Relaxed structures: K2SnSe3

Biaxial strain was applied to K2SnSe3 in the (001) plane. Positive strain is tensile. The atoms and the rest of the lattice relaxed, so that the only stress is the imposed one.

K2SnSe3 (P-1), relaxed in r2SCAN:
{"group": "P-1", "cell": {"a": 6.939, "b": 7.651, "c": 8.683, "alpha": 76.0, "beta": 75.07, "gamma": 67.6}, "sites": [["K", "2i", 0.1101, 0.2084, 0.1064], ["K", "2i", 0.3613, 0.5301, 0.3121], ["Se", "2i", 0.1483, 0.4047, 0.7136], ["Se", "2i", 0.2707, 0.9506, 0.4569], ["Se", "2i", 0.3608, 0.8096, 0.9295], ["Sn", "2i", 0.3485, 0.064, 0.6893]]}

K2SnSe3 (P-1), -0.5% biaxial strain in the (001) plane, relaxed in r2SCAN:
{"group": "P-1", "cell": {"a": 6.904, "b": 7.613, "c": 8.711, "alpha": 76.02, "beta": 75.41, "gamma": 67.58}, "sites": [["K", "2i", 0.113, 0.2087, 0.104], ["K", "2i", 0.362, 0.5294, 0.313], ["Se", "2i", 0.1473, 0.4064, 0.7129], ["Se", "2i", 0.2702, 0.9511, 0.4555], ["Se", "2i", 0.3605, 0.8084, 0.9284], ["Sn", "2i", 0.3475, 0.0639, 0.6885]]}

K2SnSe3 (P-1), -0.5% biaxial strain in the (001) plane, relaxed in PBEsol:
{"group": "P-1", "cell": {"a": 6.772, "b": 7.516, "c": 8.69, "alpha": 75.84, "beta": 75.68, "gamma": 67.81}, "sites": [["K", "2i", 0.1191, 0.2089, 0.0985], ["K", "2i", 0.3624, 0.5259, 0.3149], ["Se", "2i", 0.1482, 0.4115, 0.7107], ["Se", "2i", 0.2629, 0.9526, 0.455], ["Se", "2i", 0.3593, 0.8046, 0.9292], ["Sn", "2i", 0.3471, 0.064, 0.6879]]}

K2SnSe3 (P-1), -1% biaxial strain in the (001) plane, relaxed in r2SCAN:
{"group": "P-1", "cell": {"a": 6.869, "b": 7.575, "c": 8.74, "alpha": 76.06, "beta": 75.74, "gamma": 67.58}, "sites": [["K", "2i", 0.116, 0.2091, 0.1015], ["K", "2i", 0.3624, 0.5289, 0.3139], ["Se", "2i", 0.1466, 0.408, 0.7121], ["Se", "2i", 0.2696, 0.9519, 0.4539], ["Se", "2i", 0.3599, 0.8073, 0.927], ["Sn", "2i", 0.3465, 0.0637, 0.6877]]}

K2SnSe3 (P-1), -1% biaxial strain in the (001) plane, relaxed in PBEsol:
{"group": "P-1", "cell": {"a": 6.737, "b": 7.478, "c": 8.72, "alpha": 75.87, "beta": 76.0, "gamma": 67.81}, "sites": [["K", "2i", 0.122, 0.2092, 0.0962], ["K", "2i", 0.3626, 0.5253, 0.316], ["Se", "2i", 0.1476, 0.4131, 0.71], ["Se", "2i", 0.2623, 0.9535, 0.4535], ["Se", "2i", 0.3587, 0.8033, 0.9279], ["Sn", "2i", 0.3461, 0.0638, 0.6872]]}

K2SnSe3 (P-1), -1.5% biaxial strain in the (001) plane, relaxed in r2SCAN:
{"group": "P-1", "cell": {"a": 6.834, "b": 7.536, "c": 8.769, "alpha": 76.08, "beta": 76.06, "gamma": 67.58}, "sites": [["K", "2i", 0.1188, 0.2095, 0.0992], ["K", "2i", 0.3627, 0.5283, 0.3148], ["Se", "2i", 0.1461, 0.4095, 0.7115], ["Se", "2i", 0.269, 0.9528, 0.4525], ["Se", "2i", 0.3593, 0.8062, 0.9258], ["Sn", "2i", 0.3454, 0.0636, 0.687]]}

K2SnSe3 (P-1), -1.5% biaxial strain in the (001) plane, relaxed in PBEsol:
{"group": "P-1", "cell": {"a": 6.703, "b": 7.441, "c": 8.752, "alpha": 75.89, "beta": 76.32, "gamma": 67.81}, "sites": [["K", "2i", 0.1249, 0.2095, 0.0938], ["K", "2i", 0.3626, 0.5247, 0.3171], ["Se", "2i", 0.1471, 0.4146, 0.7095], ["Se", "2i", 0.2617, 0.9546, 0.4519], ["Se", "2i", 0.3579, 0.802, 0.9266], ["Sn", "2i", 0.345, 0.0636, 0.6864]]}

K2SnSe3 (P-1), -1.5% biaxial strain in the (001) plane, other dimensions held, relaxed in r2SCAN:
{"group": "P-1", "cell": {"a": 6.835, "b": 7.537, "c": 8.671, "alpha": 76.17, "beta": 75.26, "gamma": 67.58}, "sites": [["K", "2i", 0.1143, 0.2093, 0.1041], ["K", "2i", 0.3635, 0.5283, 0.314], ["Se", "2i", 0.1441, 0.4095, 0.7133], ["Se", "2i", 0.2687, 0.9499, 0.4555], ["Se", "2i", 0.3597, 0.8067, 0.9303], ["Sn", "2i", 0.3457, 0.0638, 0.6896]]}

K2SnSe3 (P-1), -1.5% biaxial strain in the (001) plane, other dimensions held, relaxed in PBEsol:
{"group": "P-1", "cell": {"a": 6.704, "b": 7.441, "c": 8.65, "alpha": 76.03, "beta": 75.58, "gamma": 67.81}, "sites": [["K", "2i", 0.1207, 0.2099, 0.0984], ["K", "2i", 0.3641, 0.5249, 0.3159], ["Se", "2i", 0.1448, 0.4148, 0.711], ["Se", "2i", 0.2616, 0.9514, 0.4545], ["Se", "2i", 0.3578, 0.8029, 0.9312], ["Sn", "2i", 0.3449, 0.0638, 0.689]]}
